SrMgZnAl2 (I-4m2)

SrMgZnAl2 was modelled from SrMgZnGa2 (I-4m2) by replacing Ga by Al.

Method
The geometry is from r2SCAN (our DFT code, 500 eV cutoff) under symmetry constraints. Values from PBEsol (our DFT code) follow a separate relaxation.

Computing times, on virtual CPUs of a shared AMD EPYC server
Method | k-points | One run
r2SCAN (our DFT code) | 10×10×10 | 66 s on 1 CPU
PBEsol (our DFT code) | 10×10×10 | 38 s on 1 CPU
v2-sregTM (VASP) | 10×10×10 | not given
r2SCAN+D3(BJ) (GPAW) | 10×10×10 | not given
HISS (our DFT code) | 8×8×8 | 58 s on 6 CPUs
HSE06 (our DFT code) | 8×8×8 | 61 s on 6 CPUs
One run is the wall time to compute the 5-atom cell from scratch, at fixed geometry with those k-points, plus any analysis of its bands, orbitals and charges, which differs between methods.

The plasma energy is the unscreened one, from the bands' slopes on the Fermi surface, which was sampled on a fine grid of its own, and not on the k-mesh. It is not the plasmon's energy, which is shifted by transitions between bands. Among metals that have been measured, Drude fits to optical data mostly come within 10% of such values for simple and noble metals. They are up to about 40% lower for transition metals and their compounds, and lower still for strongly correlated ones. The mean over directions is a root mean square. The resistivity is only the part that phonons cause in a perfect, ordered crystal, by the Boltzmann equation with harmonic phonons and no thermal expansion. In tests, half of 74 compounds measured 1.1 to 2 times r2SCAN's value, or 1.2 to 2.1 times PBEsol's, in part from their defects. A quarter measured more, carbides often several times as much, and a few about a third less than was computed. The mean over directions is the inverse of the mean conductivity, and is near a polycrystal's value.

Structure
The crystal is tetragonal (I-4m2). Its primitive cell in extended XYZ format, in Å:
5
Lattice="0 -4.4877 0 -4.4877 0 0 2.2438 -2.2438 -5.7591" pbc="T T T"
Mg 0 -2.244 -2.88
Zn -2.244 -4.488 -2.88
Al -2.244 -2.244 -1.309
Al 0 -4.488 -4.451
Sr 0 0 0

Properties
Formation energy (eV/atom): r2SCAN gives −0.182, PBEsol gives −0.145
Volume per atom (Å³): r2SCAN gives 23.20, PBEsol gives 22.62
Resistivity from phonons at 300 K (mean over directions), in μΩ cm: r2SCAN gives 14.7, PBEsol gives 14.9
Drude plasma energy (mean over directions), in eV: r2SCAN gives 5.34, PBEsol gives 5.30

It has no band gap in r2SCAN. It has none in HISS or HSE06 either.

Stability
At 0 K, r2SCAN finds no imaginary vibration in a supercell of 135 atoms.